Relaxed structures: Nb2CuCS2

In Nb2CuCS2, every Nb atom was replaced by Sb or Ta. Each began in the structure of Nb2CuCS2, and the atoms and the lattice relaxed within its symmetry.

Nb2CuCS2 (P3m1), relaxed in r2SCAN (our DFT code):
{"group": "P3m1", "cell": {"a": 3.361, "c": 9.004}, "sites": [["C", "1a", 0, 0, 0.4526], ["Cu", "1b", "1/3", "2/3", 0.0004], ["Nb", "1b", "1/3", "2/3", 0.3313], ["Nb", "1c", "2/3", "1/3", 0.5787], ["S", "1b", "1/3", "2/3", 0.7581], ["S", "1c", "2/3", "1/3", 0.1388]]}

Nb2CuCS2 (P3m1), relaxed in LAK (VASP):
{"group": "P3m1", "cell": {"a": 3.42, "c": 9.126}, "sites": [["C", "1a", 0, 0, 0.4528], ["Cu", "1b", "1/3", "2/3", 0.9997], ["Nb", "1b", "1/3", "2/3", 0.3324], ["Nb", "1c", "2/3", "1/3", 0.5784], ["S", "1b", "1/3", "2/3", 0.757], ["S", "1c", "2/3", "1/3", 0.1395]]}

Nb2CuCS2 (P3m1), relaxed in OFR2 (VASP):
{"group": "P3m1", "cell": {"a": 3.343, "c": 8.986}, "sites": [["C", "1a", 0, 0, 0.4526], ["Cu", "1b", "1/3", "2/3", 0.0004], ["Nb", "1b", "1/3", "2/3", 0.3307], ["Nb", "1c", "2/3", "1/3", 0.5789], ["S", "1b", "1/3", "2/3", 0.7584], ["S", "1c", "2/3", "1/3", 0.1388]]}

Nb2CuCS2 (P3m1), relaxed in HSE06 (our DFT code):
{"group": "P3m1", "cell": {"a": 3.34, "c": 9.056}, "sites": [["C", "1a", 0, 0, 0.4531], ["Cu", "1b", "1/3", "2/3", 0.9978], ["Nb", "1b", "1/3", "2/3", 0.333], ["Nb", "1c", "2/3", "1/3", 0.5766], ["S", "1b", "1/3", "2/3", 0.7545], ["S", "1c", "2/3", "1/3", 0.1448]]}

Sb2CuCS2 (P3m1), relaxed in PBEsol (our DFT code):
{"group": "P3m1", "cell": {"a": 3.602, "c": 9.782}, "sites": [["C", "1a", 0, 0, 0.4455], ["Cu", "1b", "1/3", "2/3", 0.0069], ["S", "1b", "1/3", "2/3", 0.777], ["S", "1c", "2/3", "1/3", 0.0895], ["Sb", "1b", "1/3", "2/3", 0.3293], ["Sb", "1c", "2/3", "1/3", 0.6116]]}

Sb2CuCS2 (P3m1), relaxed in HSE06 (our DFT code):
{"group": "P3m1", "cell": {"a": 3.608, "c": 10.105}, "sites": [["C", "1a", 0, 0, 0.4447], ["Cu", "1b", "1/3", "2/3", 0.0076], ["S", "1b", "1/3", "2/3", 0.7705], ["S", "1c", "2/3", "1/3", 0.0863], ["Sb", "1b", "1/3", "2/3", 0.3364], ["Sb", "1c", "2/3", "1/3", 0.6143]]}

Ta2CuCS2 (P3m1), relaxed in PBEsol (our DFT code):
{"group": "P3m1", "cell": {"a": 3.317, "c": 8.958}, "sites": [["C", "1a", 0, 0, 0.4528], ["Cu", "1b", "1/3", "2/3", 0.0002], ["S", "1b", "1/3", "2/3", 0.758], ["S", "1c", "2/3", "1/3", 0.1399], ["Ta", "1b", "1/3", "2/3", 0.3308], ["Ta", "1c", "2/3", "1/3", 0.5782]]}

Ta2CuCS2 (P3m1), relaxed in LAK (VASP):
{"group": "P3m1", "cell": {"a": 3.395, "c": 9.085}, "sites": [["C", "1a", 0, 0, 0.453], ["Cu", "1b", "1/3", "2/3", 0.9982], ["S", "1b", "1/3", "2/3", 0.754], ["S", "1c", "2/3", "1/3", 0.1441], ["Ta", "1b", "1/3", "2/3", 0.3345], ["Ta", "1c", "2/3", "1/3", 0.5759]]}

Ta2CuCS2 (P3m1), relaxed in OFR2 (VASP):
{"group": "P3m1", "cell": {"a": 3.343, "c": 8.963}, "sites": [["C", "1a", 0, 0, 0.4528], ["Cu", "1b", "1/3", "2/3", 0.9999], ["S", "1b", "1/3", "2/3", 0.7571], ["S", "1c", "2/3", "1/3", 0.1405], ["Ta", "1b", "1/3", "2/3", 0.3319], ["Ta", "1c", "2/3", "1/3", 0.5776]]}

Ta2CuCS2 (P3m1), relaxed in HSE06 (our DFT code):
{"group": "P3m1", "cell": {"a": 3.342, "c": 9.053}, "sites": [["C", "1a", 0, 0, 0.4532], ["Cu", "1b", "1/3", "2/3", 0.997], ["S", "1b", "1/3", "2/3", 0.7535], ["S", "1c", "2/3", "1/3", 0.1463], ["Ta", "1b", "1/3", "2/3", 0.334], ["Ta", "1c", "2/3", "1/3", 0.5758]]}
